Relaxed structures: Hg2SO4

One point defect at a time was put into Hg2SO4: S vacancy; Hg vacancy. The perfect cell has 28 atoms. Its lattice was held, and the atoms relaxed.

Hg2SO4 (P2/c), relaxed in LDA (CP2K):
{"group": "P2/c", "cell": {"a": 6.291, "b": 4.321, "c": 8.256, "beta": 92.02}, "sites": [["Hg", "4g", 0.195, 0.0518, 0.4797], ["O", "4g", 0.3022, 0.374, 0.7423], ["O", "4g", 0.4993, 0.2367, 0.398], ["S", "2f", 0.5, 0.4458, 0.25]]}

A neutral S vacancy in Hg2SO4 (P2/c), 28-atom cell, relaxed in LDA (CP2K) (doubtful: the result may have an error that comes from the set-up or the analysis):
{"group": "C2", "cell": {"a": 12.582, "b": 8.643, "c": 10.201, "beta": 126.02}, "sites": [["Hg", "4c", 0.0164, 0.8791, 0.7067], ["Hg", "4c", 0.0351, 0.3278, 0.7437], ["Hg", "4c", 0.2454, 0.4098, 0.1955], ["Hg", "4c", 0.2458, 0.8412, 0.2185], ["O", "4c", 0.0353, 0.7119, 0.0773], ["O", "4c", 0.037, 0.4715, 0.0802], ["O", "4c", 0.0682, 0.9953, 0.1494], ["O", "4c", 0.1002, 0.1855, 0.0015], ["O", "4c", 0.1552, 0.0737, 0.4951], ["O", "4c", 0.1646, 0.2741, 0.3341], ["O", "4c", 0.1685, 0.7577, 0.3747], ["O", "4c", 0.1719, 0.5677, 0.5525], ["S", "2a", 0, 0.0947, 0], ["S", "4c", 0.2455, 0.1598, 0.4739]]}

A neutral Hg vacancy in Hg2SO4 (P2/c), 28-atom cell, relaxed in LDA (CP2K):
27
Lattice="-6.2908 -4.3214 -0.0223 6.2908 -4.3214 0.0223 -0.3209 -4.3214 8.2495" pbc="T T T"
Hg -1.398 -4.335 0.119
Hg 4.84 -3.869 0.241
O -3.261 -3.374 0.752
O 2.829 -3.039 0.983
O 4.449 -5.896 1.662
S 3.26 -6.697 1.926
O 1.988 -5.943 2.039
S -3.309 -6.575 2.229
O -2.091 -5.76 2.192
O -4.582 -5.719 2.332
O 3.486 -7.501 3.165
O -3.219 -7.503 3.379
Hg 1.588 -8.53 3.949
Hg 1.265 -4.232 4.001
Hg -1.172 -4.594 4.452
O 3.046 -5.393 4.883
O -3.09 -5.408 5.088
O 1.474 -7.153 5.631
S 2.739 -6.326 5.969
O 3.891 -7.197 6.241
O -4.52 -7.027 6.162
S -3.291 -6.242 6.345
O -2.058 -6.975 6.582
O -3.891 -9.903 7.209
O 2.762 -9.572 7.497
Hg -5.595 -8.631 7.92
Hg 0.742 -9.189 8.204
